Crystal record: Sn2ZnSeTe2 (P-3m1)

Sn2ZnSeTe2 was built from Sn2GeSeTe2 (P-3m1; itself made from Sn2GeTe3 by substitution) by replacing Ge by Zn.

Method
The geometry is from PBE (VASP, 500 eV cutoff) under symmetry constraints. Values from the machine-learned potential PET-OMAD-S follow a separate relaxation.

Computing times, on virtual CPUs of a shared server
Method | k-points | One run
PBE (VASP) | 10×10×4 | 3.9 min on 1 CPU
PET-OMAD-S | n/a | under 1 s on 1 CPU
One run is the wall time to compute the 6-atom cell from scratch, at fixed geometry with those k-points, plus any analysis of its bands, orbitals and charges, which differs between methods.

A machine-learned potential finds that this structure, once disturbed, distorts and gains at least 62 meV per atom. The density of states is a broadened average over interpolated bands, and can be 20% or more from the value at the Fermi level itself. The orbitals' densities at the program's own Fermi level add up to more than the PBE density of states. Two such values in three are over 10% too low, and some by half.

Structure
The crystal is trigonal (P-3m1). Its primitive cell in fractional coordinates:
a, b, c = 4.307, 4.307, 10.49 Å; α, β, γ = 90°, 90°, 120°
Zn 0 0 0.5
Se 0 0 0
Sn 0.3333 0.6667 0.8368
Sn 0.6667 0.3333 0.1632
Te 0.3333 0.6667 0.3517
Te 0.6667 0.3333 0.6483

Stability
At 0 K, PET-OMAD-S finds no imaginary vibration in a supercell of 24 atoms.

Properties
Property | Method and value
Formation energy (eV/atom) | PBE gives −0.283, PET-OMAD-S gives −0.303
Volume per atom (Å³) | PBE gives 28.09, PET-OMAD-S gives 26.37
Bulk modulus (GPa) | PET-OMAD-S gives 52
Density of states at E_F (states/eV per atom) | PBE gives 0.12

It has no band gap in PBE.